Relaxed structures: TiNb3C3

Films of TiNb3C3 with (11-20) faces were cut to different thicknesses. Each has the bulk's composition, and bare surfaces. Indices refer to the conventional cell of the ordered crystal (R3m). The in-plane lattice was held at the bulk's, and all atoms relaxed.

The (11-20) surface of TiNb3C3 (R3m), 4.6 Å film, relaxed in r2SCAN:
21
Lattice="10.3852 0.0032 0 -0.936 5.3137 0 0 0 16.0937" pbc="T T F"
C 7.312 2.291 6.489
C -0.232 2.707 6.545
C 4.134 5.204 6.488
Nb 3.713 1.319 6.632
Nb 5.766 3.715 6.619
Nb 8.894 0.998 6.658
Ti 0.467 4.529 6.677
C 0.121 0.079 8.047
Nb 6.271 1.095 8.047
Ti 0.91 1.989 8.047
C 4.698 2.654 8.047
Nb 8.504 3.427 8.047
Nb 3.12 4.162 8.047
C 6.84 4.849 8.047
Nb 8.894 0.998 9.436
Ti 0.467 4.529 9.417
Nb 3.713 1.319 9.462
C -0.232 2.707 9.549
Nb 5.766 3.715 9.475
C 7.312 2.291 9.605
C 4.134 5.204 9.606

The (11-20) surface of TiNb3C3 (R3m), 4.6 Å film, relaxed in PBEsol:
21
Lattice="10.2957 0 0 -0.9296 5.2772 0 0 0 16.0937" pbc="T T F"
C 7.257 2.267 6.497
C 4.079 5.182 6.514
C -0.245 2.69 6.56
Nb 5.719 3.693 6.622
Nb 8.83 0.951 6.663
Nb 3.65 1.348 6.651
Ti 0.474 4.502 6.686
C 0.119 0.075 8.047
Nb 6.22 1.083 8.047
Ti 0.916 1.966 8.047
C 4.662 2.628 8.047
Nb 8.442 3.393 8.047
Nb 3.093 4.116 8.047
C 6.793 4.817 8.047
Nb 8.83 0.951 9.431
Nb 3.65 1.348 9.442
Ti 0.474 4.502 9.407
C -0.245 2.69 9.534
Nb 5.719 3.693 9.472
C 7.257 2.267 9.596
C 4.079 5.182 9.58

The (11-20) surface of TiNb3C3 (R3m), 6.2 Å film, relaxed in r2SCAN:
28
Lattice="10.3852 0.0032 0 -0.936 5.3137 0 0 0 17.6406" pbc="T T F"
Nb 3.657 1.298 6.545
C 7.31 2.27 6.519
C 4.132 5.206 6.486
Nb 8.933 1.028 6.576
C -0.222 2.709 6.593
Nb 5.757 3.698 6.635
Ti 0.486 4.541 6.646
C 6.883 4.882 7.931
C 0.142 0.08 7.975
Nb 6.242 1.079 7.984
C 4.634 2.603 7.993
Nb 8.513 3.419 8.041
Ti 0.919 1.997 8.073
Nb 3.153 4.16 8.06
Nb 8.981 0.762 9.6
Nb 3.621 1.504 9.58
Ti 0.451 4.654 9.567
C 4.166 5.26 9.648
C 7.351 2.225 9.709
C -0.326 2.736 9.666
Nb 5.774 3.736 9.656
C 0.246 0.052 11.048
Nb 6.225 1.041 11.006
Ti 0.954 1.884 10.995
Nb 8.465 3.685 11.065
Nb 3.189 3.955 11.096
C 6.842 4.927 11.122
C 4.6 2.549 11.155

The (11-20) surface of TiNb3C3 (R3m), 6.2 Å film, relaxed in PBEsol:
28
Lattice="10.2957 0 0 -0.9296 5.2772 0 0 0 17.6406" pbc="T T F"
C 7.262 2.25 6.528
C 4.079 5.183 6.5
Nb 8.865 0.969 6.594
Nb 3.62 1.332 6.565
C -0.231 2.685 6.599
Nb 5.713 3.673 6.641
Ti 0.483 4.504 6.657
C 0.134 0.077 7.985
Nb 6.195 1.071 7.997
C 4.594 2.588 8.009
Nb 8.442 3.388 8.043
C 6.828 4.843 7.956
Ti 0.905 1.984 8.086
Nb 3.117 4.133 8.064
Nb 8.907 0.749 9.598
Nb 3.582 1.495 9.577
Nb 5.73 3.71 9.643
Ti 0.44 4.623 9.555
C 4.129 5.227 9.632
C 7.292 2.205 9.684
C -0.331 2.716 9.656
C 0.234 0.046 11.041
Nb 6.178 1.034 11
Ti 0.948 1.866 10.984
Nb 8.4 3.607 11.047
C 4.544 2.544 11.14
Nb 3.155 3.971 11.076
C 6.797 4.889 11.113

The (11-20) surface of TiNb3C3 (R3m), 7.7 Å film, relaxed in r2SCAN:
35
Lattice="10.3852 0.0032 0 -0.936 5.3137 0 0 0 19.1874" pbc="T T F"
Nb 3.684 1.331 6.534
C 7.302 2.26 6.484
C 4.125 5.206 6.474
Nb 8.939 1.016 6.581
C -0.219 2.712 6.6
Nb 5.756 3.708 6.635
Ti 0.518 4.556 6.693
C 6.888 4.874 7.94
C 0.135 0.068 7.995
Nb 6.258 1.094 7.984
C 4.639 2.619 7.996
Nb 8.528 3.389 7.994
Nb 3.112 4.163 8.02
Ti 0.926 1.984 8.087
Nb 8.97 0.736 9.594
Nb 3.653 1.495 9.594
C 7.357 2.224 9.594
C -0.335 2.721 9.594
Nb 5.743 3.737 9.594
Ti 0.409 4.638 9.594
C 4.134 5.245 9.594
Ti 0.926 1.984 11.1
C 0.135 0.068 11.192
Nb 6.258 1.094 11.203
C 4.639 2.619 11.191
Nb 8.528 3.389 11.194
Nb 3.112 4.163 11.167
C 6.888 4.874 11.248
Ti 0.518 4.556 12.494
Nb 8.939 1.016 12.606
C -0.219 2.712 12.587
Nb 5.756 3.708 12.552
Nb 3.684 1.331 12.654
C 7.302 2.26 12.704
C 4.125 5.206 12.713

The (11-20) surface of TiNb3C3 (R3m), 7.7 Å film, relaxed in PBEsol:
35
Lattice="10.2957 0 0 -0.9296 5.2772 0 0 0 19.1874" pbc="T T F"
C 7.252 2.242 6.498
C 4.067 5.188 6.501
Nb 8.866 0.954 6.601
Nb 3.642 1.378 6.553
C -0.231 2.689 6.612
Nb 5.709 3.683 6.644
Ti 0.524 4.516 6.717
C 0.127 0.064 8.008
Nb 6.21 1.084 8.002
C 4.598 2.6 8.018
Nb 8.457 3.361 8.01
Nb 3.082 4.136 8.035
C 6.836 4.836 7.964
Ti 0.918 1.967 8.092
Nb 8.9 0.712 9.594
Nb 3.609 1.485 9.594
C 7.294 2.205 9.594
C -0.335 2.691 9.594
Nb 5.698 3.713 9.594
Ti 0.403 4.601 9.594
C 4.101 5.221 9.594
Ti 0.918 1.967 11.095
C 0.127 0.064 11.18
Nb 6.21 1.084 11.186
C 4.598 2.6 11.17
Nb 8.457 3.361 11.178
Nb 3.082 4.136 11.153
C 6.836 4.836 11.223
Nb 5.709 3.683 12.544
Ti 0.524 4.516 12.47
Nb 8.866 0.954 12.586
Nb 3.642 1.378 12.634
C -0.231 2.689 12.575
C 7.252 2.242 12.689
C 4.067 5.188 12.686
